Relaxed structures: Pt2Ge

Hydrostatic pressure was applied to Pt2Ge. The atoms and the lattice relaxed at each pressure.

Pt2Ge (P63/mmc), at 5 GPa, relaxed in PBEsol (VASP):
{"group": "P6_3/mmc", "cell": {"a": 4.203, "c": 5.846}, "sites": [["Ge", "2c", "1/3", "2/3", 0.25], ["Pt", "2a", 0, 0, 0], ["Pt", "2d", "1/3", "2/3", 0.75]]}

Pt2Ge (P63/mmc), at 10 GPa, relaxed in PBEsol (VASP):
{"group": "P6_3/mmc", "cell": {"a": 4.248, "c": 5.572}, "sites": [["Ge", "2c", "1/3", "2/3", 0.25], ["Pt", "2a", 0, 0, 0], ["Pt", "2d", "1/3", "2/3", 0.75]]}

Pt2Ge (P63/mmc), at 15 GPa, relaxed in PBEsol (VASP):
{"group": "P6_3/mmc", "cell": {"a": 4.233, "c": 5.511}, "sites": [["Ge", "2c", "1/3", "2/3", 0.25], ["Pt", "2a", 0, 0, 0], ["Pt", "2d", "1/3", "2/3", 0.75]]}
